Relaxed structures: GaAlS3

In GaAlS3, every S atom was replaced by O or Te. Each began in the structure of GaAlS3, and the atoms and the lattice relaxed within its symmetry.

GaAlS3 (Cmc21), relaxed in r2SCAN+D3(BJ) (VASP):
{"group": "Cmc2_1", "cell": {"a": 3.591, "b": 18.432, "c": 5.861}, "sites": [["Al", "4a", 0, 0.3294, 0.5601], ["Ga", "4a", 0, 0.1178, 0.4999], ["S", "4a", 0, 0.1112, 0.8769], ["S", "4a", 0, 0.2264, 0.297], ["S", "4a", 0, 0.4326, 0.8268]]}

GaAlO3 (Cmc21), relaxed in r2SCAN+D3(BJ) (VASP):
{"group": "Cmc2_1", "cell": {"a": 2.978, "b": 13.805, "c": 4.757}, "sites": [["Al", "4a", 0, 0.3245, 0.5582], ["Ga", "4a", 0, 0.0896, 0.5103], ["O", "4a", 0, 0.1194, 0.8759], ["O", "4a", 0, 0.2184, 0.3108], ["O", "4a", 0, 0.4384, 0.8055]]}

GaAlO3 (Cmc21), relaxed in rev-vdW-DF2 (VASP):
{"group": "Cmc2_1", "cell": {"a": 3.004, "b": 14.006, "c": 4.795}, "sites": [["Al", "4a", 0, 0.3241, 0.9426], ["Ga", "4a", 0, 0.0909, 0.9893], ["O", "4a", 0, 0.1198, 0.6238], ["O", "4a", 0, 0.2187, 0.191], ["O", "4a", 0, 0.4373, 0.6927]]}

GaAlTe3 (Cmc21), relaxed in rev-vdW-DF2 (VASP):
{"group": "Cmc2_1", "cell": {"a": 4.139, "b": 21.07, "c": 6.763}, "sites": [["Al", "4a", 0, 0.3328, 0.936], ["Ga", "4a", 0, 0.121, 0.0031], ["Te", "4a", 0, 0.1036, 0.6214], ["Te", "4a", 0, 0.2294, 0.208], ["Te", "4a", 0, 0.4375, 0.6709]]}
